Relaxed structures: K

The outermost plane of K on both faces of a (0001) film of K was replaced by Na, Rb or Cs. The film has 2 atoms in its cell. They relaxed, at the in-plane lattice that an earlier step gave it.

A (0001) film of K, about 8 Å thick, relaxed in PBE (ABINIT):
2
Lattice="4.6749 0 0 -2.3375 4.0486 0 0 0 16.9077" pbc="T T F"
K 2.337 1.35 6.532
K 0 2.699 10.376

A (0001) film of K, about 8 Å thick, with Na for the outermost K, relaxed in PBE (ABINIT):
2
Lattice="4.6749 0 0 -2.3375 4.0486 0 0 0 16.8382" pbc="T T F"
Na 2.337 1.35 7.217
Na 0 2.699 9.621

A (0001) film of K, about 8 Å thick, with Rb for the outermost K, relaxed in PBE (ABINIT):
2
Lattice="4.6749 0 0 -2.3375 4.0486 0 0 0 16.8382" pbc="T T F"
Rb 2.337 1.35 6.266
Rb 0 2.699 10.572

A (0001) film of K, about 8 Å thick, with Cs for the outermost K, relaxed in PBE (ABINIT):
2
Lattice="4.6749 0 0 -2.3375 4.0486 0 0 0 16.8382" pbc="T T F"
Cs 2.337 1.35 6.067
Cs 0 2.699 10.771
